Relaxed structures: PbSi2C3

In PbSi2C3, every Pb atom was replaced by Ge or Sn. Each began in the structure of PbSi2C3, and the atoms and the lattice relaxed within its symmetry.

GeSi2C3 (P3m1), held on the lattice of PbSi2C3, relaxed in PBEsol (GPAW):
{"group": "P3m1", "cell": {"a": 3.284, "c": 8.168}, "sites": [["C", "1a", 0, 0, 0.3423], ["C", "1b", "1/3", "2/3", 0.9904], ["C", "1c", "2/3", "1/3", 0.6668], ["Ge", "1a", 0, 0, 0.0813], ["Si", "1b", "1/3", "2/3", 0.7478], ["Si", "1c", "2/3", "1/3", 0.4213]]}
